Relaxed structures: Sc2HfZr3Zn6

Biaxial strain was applied to Sc2HfZr3Zn6 in the (001) plane. Positive strain is tensile. The atoms and the rest of the lattice relaxed, so that the only stress is the imposed one.

Sc2HfZr3Zn6 (I4mm), -2% biaxial strain in the (001) plane, relaxed in r2SCAN:
{"group": "I4mm", "cell": {"a": 4.574, "c": 20.702}, "sites": [["Hf", "2a", 0, 0, 0.1659], ["Sc", "2a", 0, 0, 0.0015], ["Sc", "2a", 0, 0, 0.4993], ["Zn", "4b", 0, 0.5, 0.0819], ["Zn", "4b", 0, 0.5, 0.2488], ["Zn", "4b", 0, 0.5, 0.4193], ["Zr", "2a", 0, 0, 0.3327], ["Zr", "2a", 0, 0, 0.666], ["Zr", "2a", 0, 0, 0.8346]]}

Sc2HfZr3Zn6 (I4mm), -2% biaxial strain in the (001) plane, relaxed in PBEsol:
{"group": "I4mm", "cell": {"a": 4.527, "c": 20.618}, "sites": [["Hf", "2a", 0, 0, 0.1659], ["Sc", "2a", 0, 0, 0.0014], ["Sc", "2a", 0, 0, 0.4993], ["Zn", "4b", 0, 0.5, 0.0814], ["Zn", "4b", 0, 0.5, 0.249], ["Zn", "4b", 0, 0.5, 0.4196], ["Zr", "2a", 0, 0, 0.333], ["Zr", "2a", 0, 0, 0.6659], ["Zr", "2a", 0, 0, 0.8346]]}

Sc2HfZr3Zn6 (I4mm), -1% biaxial strain in the (001) plane, relaxed in r2SCAN:
{"group": "I4mm", "cell": {"a": 4.621, "c": 20.388}, "sites": [["Hf", "2a", 0, 0, 0.1662], ["Sc", "2a", 0, 0, 0.0014], ["Sc", "2a", 0, 0, 0.4992], ["Zn", "4b", 0, 0.5, 0.0823], ["Zn", "4b", 0, 0.5, 0.2488], ["Zn", "4b", 0, 0.5, 0.4189], ["Zr", "2a", 0, 0, 0.3324], ["Zr", "2a", 0, 0, 0.6663], ["Zr", "2a", 0, 0, 0.8344]]}

Sc2HfZr3Zn6 (I4mm), -1% biaxial strain in the (001) plane, relaxed in PBEsol:
{"group": "I4mm", "cell": {"a": 4.573, "c": 20.275}, "sites": [["Hf", "2a", 0, 0, 0.1662], ["Sc", "2a", 0, 0, 0.0013], ["Sc", "2a", 0, 0, 0.4993], ["Zn", "4b", 0, 0.5, 0.0819], ["Zn", "4b", 0, 0.5, 0.249], ["Zn", "4b", 0, 0.5, 0.4192], ["Zr", "2a", 0, 0, 0.3326], ["Zr", "2a", 0, 0, 0.6662], ["Zr", "2a", 0, 0, 0.8344]]}

Sc2HfZr3Zn6 (I4mm), +1% biaxial strain in the (001) plane, relaxed in r2SCAN:
{"group": "I4mm", "cell": {"a": 4.714, "c": 19.8}, "sites": [["Hf", "2a", 0, 0, 0.1667], ["Sc", "2a", 0, 0, 0.0014], ["Sc", "2a", 0, 0, 0.4991], ["Zn", "4b", 0, 0.5, 0.0831], ["Zn", "4b", 0, 0.5, 0.2487], ["Zn", "4b", 0, 0.5, 0.4181], ["Zr", "2a", 0, 0, 0.3321], ["Zr", "2a", 0, 0, 0.6667], ["Zr", "2a", 0, 0, 0.8341]]}

Sc2HfZr3Zn6 (I4mm), +1% biaxial strain in the (001) plane, relaxed in PBEsol:
{"group": "I4mm", "cell": {"a": 4.666, "c": 19.656}, "sites": [["Hf", "2a", 0, 0, 0.1667], ["Sc", "2a", 0, 0, 0.0012], ["Sc", "2a", 0, 0, 0.4991], ["Zn", "4b", 0, 0.5, 0.0827], ["Zn", "4b", 0, 0.5, 0.2489], ["Zn", "4b", 0, 0.5, 0.4183], ["Zr", "2a", 0, 0, 0.3322], ["Zr", "2a", 0, 0, 0.6667], ["Zr", "2a", 0, 0, 0.834]]}

Sc2HfZr3Zn6 (I4mm), +2% biaxial strain in the (001) plane, relaxed in r2SCAN:
{"group": "I4mm", "cell": {"a": 4.761, "c": 19.557}, "sites": [["Hf", "2a", 0, 0, 0.1668], ["Sc", "2a", 0, 0, 0.0013], ["Sc", "2a", 0, 0, 0.4991], ["Zn", "4b", 0, 0.5, 0.0834], ["Zn", "4b", 0, 0.5, 0.2487], ["Zn", "4b", 0, 0.5, 0.4178], ["Zr", "2a", 0, 0, 0.332], ["Zr", "2a", 0, 0, 0.6668], ["Zr", "2a", 0, 0, 0.8339]]}

Sc2HfZr3Zn6 (I4mm), +2% biaxial strain in the (001) plane, relaxed in PBEsol:
{"group": "I4mm", "cell": {"a": 4.712, "c": 19.385}, "sites": [["Hf", "2a", 0, 0, 0.1669], ["Sc", "2a", 0, 0, 0.0012], ["Sc", "2a", 0, 0, 0.4991], ["Zn", "4b", 0, 0.5, 0.0831], ["Zn", "4b", 0, 0.5, 0.2489], ["Zn", "4b", 0, 0.5, 0.418], ["Zr", "2a", 0, 0, 0.3321], ["Zr", "2a", 0, 0, 0.6668], ["Zr", "2a", 0, 0, 0.8339]]}

Sc2HfZr3Zn6 (I4mm), +2% biaxial strain in the (001) plane, other dimensions held, relaxed in r2SCAN:
{"group": "I4mm", "cell": {"a": 4.761, "c": 20.083}, "sites": [["Hf", "2a", 0, 0, 0.1669], ["Sc", "2a", 0, 0, 0.0015], ["Sc", "2a", 0, 0, 0.4991], ["Zn", "4b", 0, 0.5, 0.0838], ["Zn", "4b", 0, 0.5, 0.2487], ["Zn", "4b", 0, 0.5, 0.4175], ["Zr", "2a", 0, 0, 0.3318], ["Zr", "2a", 0, 0, 0.6669], ["Zr", "2a", 0, 0, 0.8338]]}

Sc2HfZr3Zn6 (I4mm), +2% biaxial strain in the (001) plane, other dimensions held, relaxed in PBEsol:
{"group": "I4mm", "cell": {"a": 4.712, "c": 19.958}, "sites": [["Hf", "2a", 0, 0, 0.1669], ["Sc", "2a", 0, 0, 0.0013], ["Sc", "2a", 0, 0, 0.4991], ["Zn", "4b", 0, 0.5, 0.0834], ["Zn", "4b", 0, 0.5, 0.2489], ["Zn", "4b", 0, 0.5, 0.4177], ["Zr", "2a", 0, 0, 0.332], ["Zr", "2a", 0, 0, 0.6669], ["Zr", "2a", 0, 0, 0.8338]]}
